Relaxed structures: Sr3CaZn2

Films of Sr3CaZn2 with (110) faces were cut to different thicknesses. Each has the bulk's composition, and bare surfaces. Indices refer to the conventional cell of the ordered crystal (P4/mmm). The in-plane lattice was held at the bulk's, and all atoms relaxed.

Sr3CaZn2 (P4/mmm), relaxed in optB88-vdW (SIESTA):
{"group": "P4/mmm", "cell": {"a": 3.849, "c": 13.37}, "sites": [["Ca", "1d", 0.5, 0.5, 0.5], ["Sr", "1a", 0, 0, 0], ["Sr", "2g", 0, 0, 0.282], ["Zn", "2h", 0.5, 0.5, 0.1436]]}

The (110) surface of Sr3CaZn2 (P4/mmm), 5.5 Å film, relaxed in r2SCAN (our DFT code):
12
Lattice="13.8923 0 0 0 5.5547 0 0 0 15.7302" pbc="T T F"
Sr 0 2.777 6.436
Sr 3.99 2.777 6.365
Sr 9.903 2.777 6.365
Ca 6.946 0 6.595
Zn 2.09 0 6.876
Zn 11.803 0 6.876
Zn 2.09 2.777 8.854
Zn 11.803 2.777 8.854
Ca 6.946 2.777 9.135
Sr 0 0 9.294
Sr 3.99 0 9.365
Sr 9.903 0 9.365

The (110) surface of Sr3CaZn2 (P4/mmm), 5.5 Å film, relaxed in PBEsol (our DFT code):
12
Lattice="13.5683 0 0 0 5.4607 0 0 0 15.7302" pbc="T T F"
Sr 0 2.73 6.416
Sr 3.926 2.73 6.381
Sr 9.642 2.73 6.381
Ca 6.784 0 6.606
Zn 2.031 0 6.916
Zn 11.538 0 6.916
Zn 2.031 2.73 8.814
Zn 11.538 2.73 8.814
Ca 6.784 2.73 9.124
Sr 0 0 9.314
Sr 3.926 0 9.35
Sr 9.642 0 9.35

The (110) surface of Sr3CaZn2 (P4/mmm), 5.5 Å film, relaxed in r2SCAN+SOC (our DFT code):
12
Lattice="13.8858 0 0 0 5.5554 0 0 0 15.7302" pbc="T T F"
Sr 0 2.778 6.436
Sr 3.989 2.778 6.363
Sr 9.897 2.778 6.363
Ca 6.943 0 6.594
Zn 2.09 0 6.876
Zn 11.796 0 6.876
Zn 2.09 2.778 8.854
Zn 11.796 2.778 8.854
Ca 6.943 2.778 9.136
Sr 0 0 9.294
Sr 3.989 0 9.367
Sr 9.897 0 9.367

The (110) surface of Sr3CaZn2 (P4/mmm), 5.5 Å film, relaxed in optB88-vdW (SIESTA):
12
Lattice="13.3659 0 0 0 5.4436 0 0 0 15.7302" pbc="T T F"
Sr 0 2.722 6.408
Sr 3.957 2.722 6.385
Sr 9.409 2.722 6.385
Ca 6.683 0 6.608
Zn 2.044 0 6.885
Zn 11.322 0 6.885
Zn 2.044 2.722 8.845
Zn 11.322 2.722 8.845
Ca 6.683 2.722 9.123
Sr 0 0 9.322
Sr 3.957 0 9.345
Sr 9.409 0 9.345

The (110) surface of Sr3CaZn2 (P4/mmm), 8.2 Å film, relaxed in r2SCAN (our DFT code):
18
Lattice="13.8923 0 0 0 5.5547 0 0 0 18.4604" pbc="T T F"
Sr 3.903 2.777 6.387
Sr 9.989 2.777 6.387
Ca 6.946 0 6.524
Sr 0 2.777 6.502
Zn 2.023 0 6.68
Zn 11.87 0 6.68
Sr 0 0 9.23
Sr 3.922 0 9.23
Sr 9.97 0 9.23
Zn 2.098 2.777 9.23
Ca 6.946 2.777 9.23
Zn 11.794 2.777 9.23
Zn 2.023 0 11.781
Zn 11.87 0 11.781
Ca 6.946 0 11.937
Sr 0 2.777 11.959
Sr 3.903 2.777 12.073
Sr 9.989 2.777 12.073

The (110) surface of Sr3CaZn2 (P4/mmm), 8.2 Å film, relaxed in PBEsol (our DFT code):
18
Lattice="13.5683 0 0 0 5.4607 0 0 0 18.4604" pbc="T T F"
Sr 3.833 2.73 6.428
Sr 9.735 2.73 6.428
Sr 0 2.73 6.512
Ca 6.784 0 6.567
Zn 1.973 0 6.719
Zn 11.596 0 6.719
Sr 0 0 9.23
Sr 3.864 0 9.23
Sr 9.705 0 9.23
Zn 2.064 2.73 9.23
Ca 6.784 2.73 9.23
Zn 11.505 2.73 9.23
Zn 1.973 0 11.741
Zn 11.596 0 11.741
Ca 6.784 0 11.893
Sr 0 2.73 11.949
Sr 3.833 2.73 12.032
Sr 9.735 2.73 12.032

The (110) surface of Sr3CaZn2 (P4/mmm), 8.2 Å film, relaxed in r2SCAN+SOC (our DFT code):
18
Lattice="13.8858 0 0 0 5.5554 0 0 0 18.4604" pbc="T T F"
Sr 3.901 2.778 6.388
Sr 9.985 2.778 6.388
Ca 6.943 0 6.525
Sr 0 2.778 6.504
Zn 2.021 0 6.677
Zn 11.865 0 6.677
Sr 0 0 9.23
Sr 3.919 0 9.23
Sr 9.967 0 9.23
Zn 2.096 2.778 9.23
Ca 6.943 2.778 9.23
Zn 11.79 2.778 9.23
Zn 2.021 0 11.784
Zn 11.865 0 11.784
Ca 6.943 0 11.936
Sr 0 2.778 11.957
Sr 3.901 2.778 12.072
Sr 9.985 2.778 12.072

The (110) surface of Sr3CaZn2 (P4/mmm), 8.2 Å film, relaxed in optB88-vdW (SIESTA):
18
Lattice="13.3659 0 0 0 5.4436 0 0 0 18.4604" pbc="T T F"
Sr 3.832 2.722 6.437
Sr 9.534 2.722 6.437
Sr 0 2.722 6.523
Ca 6.683 0 6.574
Zn 1.97 0 6.683
Zn 11.396 0 6.683
Sr 0 0 9.23
Sr 3.889 0 9.23
Sr 9.477 0 9.23
Zn 2.02 2.722 9.23
Ca 6.683 2.722 9.23
Zn 11.346 2.722 9.23
Zn 1.97 0 11.778
Zn 11.396 0 11.778
Ca 6.683 0 11.887
Sr 0 2.722 11.937
Sr 3.832 2.722 12.023
Sr 9.534 2.722 12.023

The (110) surface of Sr3CaZn2 (P4/mmm), 10.9 Å film, relaxed in r2SCAN (our DFT code):
24
Lattice="13.8923 0 0 0 5.5547 0 0 0 21.1905" pbc="T T F"
Sr 3.904 2.777 6.332
Sr 9.988 2.777 6.332
Sr 0 2.777 6.425
Ca 6.946 0 6.565
Zn 1.988 0 6.714
Zn 11.904 0 6.714
Zn 2.022 2.777 8.988
Zn 11.87 2.777 8.988
Sr 3.85 0 9.245
Sr 10.042 0 9.245
Ca 6.946 2.777 9.219
Sr 0 0 9.277
Sr 0 2.777 11.914
Sr 3.85 2.777 11.946
Sr 10.042 2.777 11.946
Ca 6.946 0 11.971
Zn 2.022 0 12.202
Zn 11.87 0 12.202
Zn 1.988 2.777 14.476
Zn 11.904 2.777 14.476
Ca 6.946 2.777 14.625
Sr 0 0 14.765
Sr 3.904 0 14.858
Sr 9.988 0 14.858

The (110) surface of Sr3CaZn2 (P4/mmm), 10.9 Å film, relaxed in PBEsol (our DFT code):
24
Lattice="13.5683 0 0 0 5.4607 0 0 0 21.1905" pbc="T T F"
Sr 3.829 2.73 6.397
Sr 9.739 2.73 6.397
Sr 0 2.73 6.451
Ca 6.784 0 6.626
Zn 1.95 0 6.783
Zn 11.619 0 6.783
Zn 1.973 2.73 9.015
Zn 11.595 2.73 9.015
Ca 6.784 2.73 9.236
Sr 0 0 9.299
Sr 3.797 0 9.271
Sr 9.771 0 9.271
Sr 0 2.73 11.892
Sr 3.797 2.73 11.92
Sr 9.771 2.73 11.92
Ca 6.784 0 11.954
Zn 1.973 0 12.176
Zn 11.595 0 12.176
Zn 1.95 2.73 14.408
Zn 11.619 2.73 14.408
Ca 6.784 2.73 14.564
Sr 0 0 14.739
Sr 3.829 0 14.794
Sr 9.739 0 14.794

The (110) surface of Sr3CaZn2 (P4/mmm), 10.9 Å film, relaxed in r2SCAN+SOC (our DFT code):
24
Lattice="13.8858 0 0 0 5.5554 0 0 0 21.1905" pbc="T T F"
Sr 3.902 2.778 6.333
Sr 9.983 2.778 6.333
Sr 0 2.778 6.429
Ca 6.943 0 6.563
Zn 1.988 0 6.708
Zn 11.898 0 6.708
Zn 2.022 2.778 8.993
Zn 11.864 2.778 8.993
Sr 3.848 0 9.243
Sr 10.038 0 9.243
Ca 6.943 2.778 9.218
Sr 0 0 9.276
Sr 0 2.778 11.914
Sr 3.848 2.778 11.947
Sr 10.038 2.778 11.947
Ca 6.943 0 11.972
Zn 2.022 0 12.197
Zn 11.864 0 12.197
Zn 1.988 2.778 14.482
Zn 11.898 2.778 14.482
Ca 6.943 2.778 14.627
Sr 0 0 14.761
Sr 3.902 0 14.857
Sr 9.983 0 14.857

The (110) surface of Sr3CaZn2 (P4/mmm), 10.9 Å film, relaxed in optB88-vdW (SIESTA):
24
Lattice="13.3659 0 0 0 5.4436 0 0 0 21.1905" pbc="T T F"
Sr 3.804 2.722 6.433
Sr 9.562 2.722 6.433
Sr 0 2.722 6.497
Ca 6.683 0 6.625
Zn 1.954 0 6.702
Zn 11.412 0 6.702
Zn 1.959 2.722 9.151
Ca 6.683 2.722 9.239
Zn 11.407 2.722 9.151
Sr 0 0 9.285
Sr 3.816 0 9.257
Sr 9.55 0 9.257
Sr 0 2.722 11.906
Sr 3.816 2.722 11.933
Sr 9.55 2.722 11.933
Zn 1.959 0 12.039
Ca 6.683 0 11.951
Zn 11.407 0 12.039
Zn 1.954 2.722 14.489
Zn 11.412 2.722 14.489
Ca 6.683 2.722 14.565
Sr 0 0 14.694
Sr 3.804 0 14.758
Sr 9.562 0 14.758
